Crystal record: Cu2AgSb (P4/mmm)

This crystal was built from Pd2AgSn (P4/mmm) by replacing Sn by Sb, then replacing Pd by Cu.

How was it computed?
Structure relaxed by r2SCAN in our DFT code. Relaxed separately: the hybrid HSE06 (our DFT code) and PBEsol (our DFT code).

Computing times, on virtual CPUs of a shared AMD EPYC server
Method | k-points | One run
r2SCAN (our DFT code) | 9×9×12 | 41 s on 1 CPU
PBEsol (our DFT code) | 9×9×12 | 24 s on 1 CPU
r2SCAN (our DFT code, second run) | 9×9×12 | 31 s on 1 CPU
MS0 (VASP) | 9×9×12 | not given
HSE06 (our DFT code) | 7×7×10 | 37 s on 4 CPUs
One run is the wall time to compute the 4-atom cell from scratch, at fixed geometry with those k-points, plus any analysis of its bands, orbitals and charges, which differs between methods.

The cell's proportions changed by 23% as it relaxed. A machine-learned potential finds that this structure, once disturbed, distorts and gains at least 19 meV per atom. HSE06 tends to make a metal's bands too wide and its moments too large, so a GGA is often nearer to measurement. The density of states is a broadened average over interpolated bands, and can be 20% or more from the value at the Fermi level itself.

What does the calculation predict?
Formation energy (eV/atom): r2SCAN gives 0.151, HSE06 gives 0.041, PBEsol gives 0.109
Volume per atom (Å³): r2SCAN gives 16.10, HSE06 gives 16.36, PBEsol gives 15.67
Bulk modulus (GPa): r2SCAN gives 107, HSE06 gives 98, PBEsol gives 118
Density of states at E_F (states/eV per atom): r2SCAN gives 0.29, HSE06 gives 0.24, PBEsol gives 0.30
Shear modulus (GPa): r2SCAN gives 26, PBEsol gives 30

It has no band gap in r2SCAN. It has none in HSE06 either.

What is known of its stability?
At 0 K, PBEsol finds no imaginary vibration at the zone centre, though the machine-learned potential PET-OMat-S finds it unstable, with imaginary vibration in a supercell of 32 atoms (down to 84i cm⁻¹). In r2SCAN it is unstable against its elements.

Where are the atoms?
data_Cu2AgSb
_symmetry_space_group_name_H-M 'P4/mmm'
_symmetry_Int_Tables_number 123
_cell_length_a 4.123
_cell_length_b 4.123
_cell_length_c 3.789
_cell_angle_alpha 90
_cell_angle_beta 90
_cell_angle_gamma 90
loop_
_atom_site_label
_atom_site_fract_x
_atom_site_fract_y
_atom_site_fract_z
Cu1 0 0.5 0.5
Ag1 0 0 0
Sb1 0.5 0.5 0